Relaxed structures: SnGeSi

In SnGeSi, one Ge atom in 8 (next to 1 Ge and 3 Sn) was replaced by As, In or Bi. All runs used one cell of 24 atoms, in which the atoms and the lattice relaxed.

SnGeSi (P3m1), relaxed in r2SCAN (VASP):
{"group": "P3m1", "cell": {"a": 4.173, "c": 10.243}, "sites": [["Ge", "1a", 0, 0, 0.0126], ["Ge", "1a", 0, 0, 0.2526], ["Si", "1b", "1/3", "2/3", 0.3227], ["Si", "1c", "2/3", "1/3", 0.6658], ["Sn", "1b", "1/3", "2/3", 0.5773], ["Sn", "1c", "2/3", "1/3", 0.9189]]}

SnGeSi (P3m1), relaxed in PBE (VASP):
{"group": "P3m1", "cell": {"a": 4.218, "c": 10.349}, "sites": [["Ge", "1c", "2/3", "1/3", 0.0127], ["Ge", "1c", "2/3", "1/3", 0.2535], ["Si", "1a", 0, 0, 0.3229], ["Si", "1b", "1/3", "2/3", 0.6654], ["Sn", "1a", 0, 0, 0.5773], ["Sn", "1b", "1/3", "2/3", 0.9182]]}

SnGeSi (P3m1), relaxed in PBE+D3(BJ) (CP2K):
{"group": "P3m1", "cell": {"a": 4.197, "c": 10.283}, "sites": [["Ge", "1c", "2/3", "1/3", 0.7468], ["Ge", "1c", "2/3", "1/3", 0.9878], ["Si", "1a", 0, 0, 0.6768], ["Si", "1b", "1/3", "2/3", 0.3345], ["Sn", "1a", 0, 0, 0.4224], ["Sn", "1b", "1/3", "2/3", 0.0817]]}

As substituting for Ge (next to 1 Ge and 3 Sn) in SnGeSi (P3m1), 1 in 8, relaxed in r2SCAN (VASP):
{"group": "P3m1", "cell": {"a": 8.354, "c": 10.265}, "sites": [["As", "1a", 0, 0, 0.0126], ["Ge", "1a", 0, 0, 0.258], ["Ge", "3d", 0.0039, 0.502, 0.0158], ["Ge", "3d", 0.5002, 0.0003, 0.2554], ["Si", "1b", "1/3", "2/3", 0.6631], ["Si", "1c", "2/3", "1/3", 0.3227], ["Si", "3d", 0.1672, 0.3345, 0.3213], ["Si", "3d", 0.3323, 0.1661, 0.6646], ["Sn", "1b", "1/3", "2/3", 0.916], ["Sn", "1c", "2/3", "1/3", 0.5776], ["Sn", "3d", 0.1665, 0.3329, 0.5756], ["Sn", "3d", 0.3421, 0.171, 0.9173]]}

As substituting for Ge (next to 1 Ge and 3 Sn) in SnGeSi (P3m1), 1 in 8, relaxed in PBE (VASP):
{"group": "P3m1", "cell": {"a": 8.444, "c": 10.4}, "sites": [["As", "1a", 0, 0, 0.0122], ["Ge", "1a", 0, 0, 0.2578], ["Ge", "3d", 0.0043, 0.5022, 0.0158], ["Ge", "3d", 0.5003, 0.0005, 0.2559], ["Si", "1b", "1/3", "2/3", 0.6626], ["Si", "1c", "2/3", "1/3", 0.324], ["Si", "3d", 0.1673, 0.3346, 0.3223], ["Si", "3d", 0.3321, 0.1661, 0.6643], ["Sn", "1b", "1/3", "2/3", 0.9146], ["Sn", "1c", "2/3", "1/3", 0.578], ["Sn", "3d", 0.1664, 0.3329, 0.5756], ["Sn", "3d", 0.3419, 0.171, 0.9164]]}

As substituting for Ge (next to 1 Ge and 3 Sn) in SnGeSi (P3m1), 1 in 8, relaxed in PBE+D3(BJ) (CP2K):
{"group": "P3m1", "cell": {"a": 8.395, "c": 10.316}, "sites": [["As", "1a", 0, 0, 0.012], ["Ge", "1a", 0, 0, 0.258], ["Ge", "3d", 0.0045, 0.5022, 0.0154], ["Ge", "3d", 0.5002, 0.0003, 0.2558], ["Si", "1b", "1/3", "2/3", 0.6624], ["Si", "1c", "2/3", "1/3", 0.3238], ["Si", "3d", 0.1673, 0.3346, 0.3221], ["Si", "3d", 0.3322, 0.1661, 0.6644], ["Sn", "1b", "1/3", "2/3", 0.9146], ["Sn", "1c", "2/3", "1/3", 0.5783], ["Sn", "3d", 0.1664, 0.3327, 0.5759], ["Sn", "3d", 0.342, 0.171, 0.9167]]}

In substituting for Ge (next to 1 Ge and 3 Sn) in SnGeSi (P3m1), 1 in 8, relaxed in r2SCAN (VASP):
{"group": "P3m1", "cell": {"a": 8.343, "c": 10.409}, "sites": [["Ge", "1a", 0, 0, 0.2691], ["Ge", "3d", 0.5002, 0.0003, 0.2515], ["Ge", "3d", 0.5011, 0.0022, 0.0131], ["In", "1a", 0, 0, 0.0229], ["Si", "1b", "1/3", "2/3", 0.6733], ["Si", "1c", "2/3", "1/3", 0.3189], ["Si", "3d", 0.1677, 0.3354, 0.3277], ["Si", "3d", 0.337, 0.1685, 0.6614], ["Sn", "1b", "1/3", "2/3", 0.9218], ["Sn", "1c", "2/3", "1/3", 0.5682], ["Sn", "3d", 0.1689, 0.3377, 0.5789], ["Sn", "3d", 0.3409, 0.1705, 0.9093]]}

In substituting for Ge (next to 1 Ge and 3 Sn) in SnGeSi (P3m1), 1 in 8, relaxed in PBE (VASP):
{"group": "P3m1", "cell": {"a": 8.432, "c": 10.523}, "sites": [["Ge", "1a", 0, 0, 0.27], ["Ge", "3d", 0.5002, 0.0003, 0.2526], ["Ge", "3d", 0.5011, 0.0022, 0.0135], ["In", "1a", 0, 0, 0.0235], ["Si", "1b", "1/3", "2/3", 0.6729], ["Si", "1c", "2/3", "1/3", 0.3192], ["Si", "3d", 0.1677, 0.3354, 0.3278], ["Si", "3d", 0.3369, 0.1685, 0.6607], ["Sn", "1b", "1/3", "2/3", 0.9212], ["Sn", "1c", "2/3", "1/3", 0.5681], ["Sn", "3d", 0.1689, 0.3378, 0.5787], ["Sn", "3d", 0.3409, 0.1705, 0.9083]]}

In substituting for Ge (next to 1 Ge and 3 Sn) in SnGeSi (P3m1), 1 in 8, relaxed in PBE+D3(BJ) (CP2K):
{"group": "P3m1", "cell": {"a": 8.389, "c": 10.46}, "sites": [["Ge", "1a", 0, 0, 0.2707], ["Ge", "3d", 0.5004, 0.0007, 0.252], ["Ge", "3d", 0.5013, 0.0027, 0.0127], ["In", "1a", 0, 0, 0.0243], ["Si", "1b", "1/3", "2/3", 0.6738], ["Si", "1c", "2/3", "1/3", 0.3194], ["Si", "3d", 0.1678, 0.3357, 0.3282], ["Si", "3d", 0.3367, 0.1683, 0.6604], ["Sn", "1b", "1/3", "2/3", 0.922], ["Sn", "1c", "2/3", "1/3", 0.5684], ["Sn", "3d", 0.1691, 0.3383, 0.5791], ["Sn", "3d", 0.3398, 0.1699, 0.908]]}

Bi substituting for Ge (next to 1 Ge and 3 Sn) in SnGeSi (P3m1), 1 in 8, relaxed in r2SCAN (VASP):
{"group": "P3m1", "cell": {"a": 8.417, "c": 10.383}, "sites": [["Bi", "1a", 0, 0, 0.0149], ["Ge", "1a", 0, 0, 0.2797], ["Ge", "3d", 0.0035, 0.5017, 0.0152], ["Ge", "3d", 0.5002, 0.0004, 0.2541], ["Si", "1b", "1/3", "2/3", 0.6689], ["Si", "1c", "2/3", "1/3", 0.3183], ["Si", "3d", 0.1689, 0.3378, 0.3266], ["Si", "3d", 0.3361, 0.1681, 0.6598], ["Sn", "1b", "1/3", "2/3", 0.9186], ["Sn", "1c", "2/3", "1/3", 0.569], ["Sn", "3d", 0.1681, 0.3361, 0.5786], ["Sn", "3d", 0.3599, 0.18, 0.9093]]}

Bi substituting for Ge (next to 1 Ge and 3 Sn) in SnGeSi (P3m1), 1 in 8, relaxed in PBE (VASP):
{"group": "P3m1", "cell": {"a": 8.512, "c": 10.515}, "sites": [["Bi", "1a", 0, 0, 0.0136], ["Ge", "1a", 0, 0, 0.2778], ["Ge", "3d", 0.0041, 0.5021, 0.0154], ["Ge", "3d", 0.5004, 0.0008, 0.255], ["Si", "1b", "1/3", "2/3", 0.6676], ["Si", "1c", "2/3", "1/3", 0.3199], ["Si", "3d", 0.1687, 0.3373, 0.3273], ["Si", "3d", 0.336, 0.168, 0.6598], ["Sn", "1b", "1/3", "2/3", 0.9167], ["Sn", "1c", "2/3", "1/3", 0.5697], ["Sn", "3d", 0.1678, 0.3357, 0.5786], ["Sn", "3d", 0.3603, 0.1801, 0.9088]]}

Bi substituting for Ge (next to 1 Ge and 3 Sn) in SnGeSi (P3m1), 1 in 8, relaxed in PBE+D3(BJ) (CP2K):
{"group": "P3m1", "cell": {"a": 8.467, "c": 10.438}, "sites": [["Bi", "1a", 0, 0, 0.0133], ["Ge", "1a", 0, 0, 0.2783], ["Ge", "3d", 0.0042, 0.5021, 0.0147], ["Ge", "3d", 0.5003, 0.0007, 0.2544], ["Si", "1b", "1/3", "2/3", 0.668], ["Si", "1c", "2/3", "1/3", 0.3196], ["Si", "3d", 0.1689, 0.3378, 0.3275], ["Si", "3d", 0.3359, 0.168, 0.6598], ["Sn", "1b", "1/3", "2/3", 0.9171], ["Sn", "1c", "2/3", "1/3", 0.5699], ["Sn", "3d", 0.1679, 0.3358, 0.5792], ["Sn", "3d", 0.3596, 0.1798, 0.909]]}
